Relaxed structures: Ni3Ge

The amount of Sb in Ni3Ge was varied, by putting it in place of one Ni atom in cells of 32, 16 and 8 atoms. In each cell the atoms and the lattice relaxed.

Ni3Ge (Pm-3m), relaxed in TPSS (VASP):
{"group": "Pm-3m", "cell": {"a": 3.538}, "sites": [["Ge", "1a", 0, 0, 0], ["Ni", "3c", 0, 0.5, 0.5]]}

Sb substituting for Ni in Ni3Ge (Pm-3m), 4.17% Sb, relaxed in r2SCAN (our DFT code):
{"group": "P4/mmm", "cell": {"a": 7.215, "c": 7.02}, "sites": [["Ge", "4j", 0.2713, 0.2713, 0], ["Ge", "4k", 0.2481, 0.2481, 0.5], ["Ni", "1b", 0, 0, 0.5], ["Ni", "1c", 0.5, 0.5, 0], ["Ni", "1d", 0.5, 0.5, 0.5], ["Ni", "2e", 0, 0.5, 0.5], ["Ni", "2f", 0, 0.5, 0], ["Ni", "8s", 0, 0.2542, 0.2488], ["Ni", "8t", 0.2498, 0.5, 0.2567], ["Sb", "1a", 0, 0, 0]]}

Sb substituting for Ni in Ni3Ge (Pm-3m), 4.17% Sb, relaxed in PBEsol (our DFT code):
{"group": "P4/mmm", "cell": {"a": 7.197, "c": 7.005}, "sites": [["Ge", "4j", 0.2711, 0.2711, 0], ["Ge", "4k", 0.2481, 0.2481, 0.5], ["Ni", "1b", 0, 0, 0.5], ["Ni", "1c", 0.5, 0.5, 0], ["Ni", "1d", 0.5, 0.5, 0.5], ["Ni", "2e", 0, 0.5, 0.5], ["Ni", "2f", 0, 0.5, 0], ["Ni", "8s", 0, 0.2543, 0.249], ["Ni", "8t", 0.2498, 0.5, 0.2567], ["Sb", "1a", 0, 0, 0]]}

Sb substituting for Ni in Ni3Ge (Pm-3m), 4.17% Sb, relaxed in HISS (our DFT code):
{"group": "P4/mmm", "cell": {"a": 7.188, "c": 6.919}, "sites": [["Ge", "4j", 0.2731, 0.2731, 0], ["Ge", "4k", 0.2478, 0.2478, 0.5], ["Ni", "1b", 0, 0, 0.5], ["Ni", "1c", 0.5, 0.5, 0], ["Ni", "1d", 0.5, 0.5, 0.5], ["Ni", "2e", 0, 0.5, 0.5], ["Ni", "2f", 0, 0.5, 0], ["Ni", "8s", 0, 0.2524, 0.2461], ["Ni", "8t", 0.2498, 0.5, 0.2573], ["Sb", "1a", 0, 0, 0]]}

Sb substituting for Ni in Ni3Ge (Pm-3m), 4.17% Sb, relaxed in HSE06 (our DFT code):
{"group": "P4/mmm", "cell": {"a": 7.224, "c": 6.976}, "sites": [["Ge", "4j", 0.2727, 0.2727, 0], ["Ge", "4k", 0.2478, 0.2478, 0.5], ["Ni", "1b", 0, 0, 0.5], ["Ni", "1c", 0.5, 0.5, 0], ["Ni", "1d", 0.5, 0.5, 0.5], ["Ni", "2e", 0, 0.5, 0.5], ["Ni", "2f", 0, 0.5, 0], ["Ni", "8s", 0, 0.2529, 0.2468], ["Ni", "8t", 0.2497, 0.5, 0.2573], ["Sb", "1a", 0, 0, 0]]}

Sb substituting for Ni in Ni3Ge (Pm-3m), 8.33% Sb, relaxed in r2SCAN (our DFT code):
{"group": "I4/mmm", "cell": {"a": 7.381, "c": 6.945}, "sites": [["Ge", "8h", 0.2279, 0.2279, 0.5], ["Ni", "2b", 0, 0, 0.5], ["Ni", "4c", 0, 0.5, 0], ["Ni", "16n", 0, 0.2552, 0.2418], ["Sb", "2a", 0, 0, 0]]}

Sb substituting for Ni in Ni3Ge (Pm-3m), 8.33% Sb, relaxed in PBEsol (our DFT code):
{"group": "I4/mmm", "cell": {"a": 7.356, "c": 6.941}, "sites": [["Ge", "8h", 0.228, 0.228, 0.5], ["Ni", "2b", 0, 0, 0.5], ["Ni", "4c", 0, 0.5, 0], ["Ni", "16n", 0, 0.2553, 0.2422], ["Sb", "2a", 0, 0, 0]]}

Sb substituting for Ni in Ni3Ge (Pm-3m), 8.33% Sb, relaxed in HISS (our DFT code):
{"group": "I4/mmm", "cell": {"a": 7.447, "c": 6.672}, "sites": [["Ge", "8h", 0.2264, 0.2264, 0.5], ["Ni", "2b", 0, 0, 0.5], ["Ni", "4c", 0, 0.5, 0], ["Ni", "16n", 0, 0.2535, 0.2377], ["Sb", "2a", 0, 0, 0]]}

Sb substituting for Ni in Ni3Ge (Pm-3m), 8.33% Sb, relaxed in HSE06 (our DFT code):
{"group": "I4/mmm", "cell": {"a": 7.448, "c": 6.792}, "sites": [["Ge", "8h", 0.2267, 0.2267, 0.5], ["Ni", "2b", 0, 0, 0.5], ["Ni", "4c", 0, 0.5, 0], ["Ni", "16n", 0, 0.2541, 0.2388], ["Sb", "2a", 0, 0, 0]]}

Sb substituting for Ni in Ni3Ge (Pm-3m), 16.7% Sb, relaxed in r2SCAN (our DFT code):
8
Lattice="2.5514 0 4.7974 0 4.268 4.7974 -2.5514 -4.268 0" pbc="T T T"
Ni -1.233 -0.429 2.383
Sb 0.021 1.744 2.383
Ni -1.254 -1.727 4.782
Ni 1.297 -1.727 4.782
Ge 0.021 0.351 5.268
Ni 0.021 1.755 7.181
Ni 1.276 3.839 7.181
Ge 0.021 0.351 9.094

Sb substituting for Ni in Ni3Ge (Pm-3m), 16.7% Sb, relaxed in PBEsol (our DFT code):
8
Lattice="2.5532 0 4.7028 0 4.2759 4.7028 -2.5532 -4.2759 0" pbc="T T T"
Ni -1.224 -0.422 2.336
Sb 0.021 1.76 2.336
Ni -1.255 -1.74 4.688
Ni 1.298 -1.74 4.688
Ge 0.021 0.343 5.138
Ni 0.021 1.766 7.039
Ni 1.266 3.854 7.039
Ge 0.021 0.343 8.94

Sb substituting for Ni in Ni3Ge (Pm-3m), 16.7% Sb, relaxed in TPSS (VASP):
8
Lattice="2.5746 0 4.6408 0 4.3221 4.6408 -2.5746 -4.3221 0" pbc="T T T"
Ni -1.225 -0.414 2.306
Sb 0.022 1.798 2.306
Ni -1.266 -1.769 4.626
Ni 1.309 -1.769 4.626
Ge 0.021 0.333 5.041
Ni 0.022 1.789 6.946
Ni 1.268 3.908 6.946
Ge 0.022 0.333 8.852

Sb substituting for Ni in Ni3Ge (Pm-3m), 16.7% Sb, relaxed in HISS (our DFT code):
8
Lattice="2.5388 0 4.6804 0 4.2593 4.6804 -2.5388 -4.2593 0" pbc="T T T"
Ni -1.227 -0.408 2.325
Sb 0.021 1.773 2.325
Ni -1.248 -1.74 4.665
Ni 1.291 -1.74 4.665
Ge 0.021 0.335 5.125
Ni 0.021 1.742 7.006
Ni 1.269 3.851 7.006
Ge 0.021 0.335 8.886

Sb substituting for Ni in Ni3Ge (Pm-3m), 16.7% Sb, relaxed in HSE06 (our DFT code):
8
Lattice="2.5478 0 4.7322 0 4.2816 4.7322 -2.5478 -4.2816 0" pbc="T T T"
Ni -1.233 -0.419 2.351
Sb 0.021 1.77 2.351
Ni -1.253 -1.742 4.717
Ni 1.295 -1.742 4.717
Ge 0.021 0.344 5.185
Ni 0.021 1.752 7.083
Ni 1.275 3.862 7.083
Ge 0.021 0.344 8.981
